Relaxed structures: ScAgSe2

In ScAgSe2, one Ag atom in 9 was replaced by Zn, Cd or Hg. All runs used one cell of 36 atoms, in which the atoms and the lattice relaxed.

Zn substituting for Ag in ScAgSe2 (P-3m1), 1 in 9, relaxed in r2SCAN (VASP):
{"group": "R-3m", "cell": {"a": 11.684, "c": 19.745}, "sites": [["Ag", "6c", 0, 0, 0.3338], ["Ag", "18f", 0, 0.3353, 0], ["Sc", "3b", 0, 0, 0.5], ["Sc", "6c", 0, 0, 0.1674], ["Sc", "18g", 0, 0.3326, 0.5], ["Se", "18h", 0.1093, 0.2186, 0.9136], ["Se", "18h", 0.1109, 0.5555, 0.2444], ["Se", "18h", 0.111, 0.2219, 0.2442], ["Zn", "3a", 0, 0, 0]]}

Zn substituting for Ag in ScAgSe2 (P-3m1), 1 in 9, relaxed in PBEsol (VASP):
{"group": "R-3m", "cell": {"a": 11.544, "c": 19.302}, "sites": [["Ag", "6c", 0, 0, 0.3336], ["Ag", "18f", 0, 0.334, 0], ["Sc", "3b", 0, 0, 0.5], ["Sc", "6c", 0, 0, 0.1687], ["Sc", "18g", 0, 0.3317, 0.5], ["Se", "18h", 0.1089, 0.2177, 0.9152], ["Se", "18h", 0.1107, 0.5553, 0.9129], ["Se", "18h", 0.111, 0.5555, 0.2464], ["Zn", "3a", 0, 0, 0]]}

Cd substituting for Ag in ScAgSe2 (P-3m1), 1 in 9, relaxed in r2SCAN (VASP):
{"group": "R-3m", "cell": {"a": 11.696, "c": 19.898}, "sites": [["Ag", "6c", 0, 0, 0.3337], ["Ag", "18f", 0, 0.336, 0], ["Cd", "3a", 0, 0, 0], ["Sc", "3b", 0, 0, 0.5], ["Sc", "6c", 0, 0, 0.1695], ["Sc", "18g", 0, 0.3306, 0.5], ["Se", "18h", 0.1105, 0.5553, 0.911], ["Se", "18h", 0.1108, 0.2216, 0.9112], ["Se", "18h", 0.111, 0.222, 0.578]]}

Cd substituting for Ag in ScAgSe2 (P-3m1), 1 in 9, relaxed in PBEsol (VASP):
{"group": "R-3m", "cell": {"a": 11.564, "c": 19.452}, "sites": [["Ag", "6c", 0, 0, 0.3334], ["Ag", "18f", 0, 0.3343, 0], ["Cd", "3a", 0, 0, 0], ["Sc", "3b", 0, 0, 0.5], ["Sc", "6c", 0, 0, 0.1699], ["Sc", "18g", 0, 0.33, 0.5], ["Se", "18h", 0.1101, 0.5551, 0.9128], ["Se", "18h", 0.1109, 0.2218, 0.58], ["Se", "18h", 0.1109, 0.5555, 0.5789]]}

Hg substituting for Ag in ScAgSe2 (P-3m1), 1 in 9, relaxed in r2SCAN (VASP):
{"group": "R-3m", "cell": {"a": 11.732, "c": 19.981}, "sites": [["Ag", "6c", 0, 0, 0.3328], ["Ag", "18f", 0, 0.3357, 0], ["Hg", "3a", 0, 0, 0], ["Sc", "3b", 0, 0, 0.5], ["Sc", "6c", 0, 0, 0.1654], ["Sc", "18g", 0, 0.3318, 0.5], ["Se", "18h", 0.1055, 0.5527, 0.5756], ["Se", "18h", 0.1107, 0.2215, 0.5778], ["Se", "18h", 0.1108, 0.2215, 0.2433]]}

Hg substituting for Ag in ScAgSe2 (P-3m1), 1 in 9, relaxed in PBEsol (VASP):
{"group": "R-3m", "cell": {"a": 11.601, "c": 19.471}, "sites": [["Ag", "6c", 0, 0, 0.3328], ["Ag", "18f", 0, 0.335, 0], ["Hg", "3a", 0, 0, 0], ["Sc", "3b", 0, 0, 0.5], ["Sc", "6c", 0, 0, 0.1659], ["Sc", "18g", 0, 0.3311, 0.5], ["Se", "18h", 0.1052, 0.5526, 0.5775], ["Se", "18h", 0.1107, 0.2213, 0.5798], ["Se", "18h", 0.1108, 0.2217, 0.2454]]}
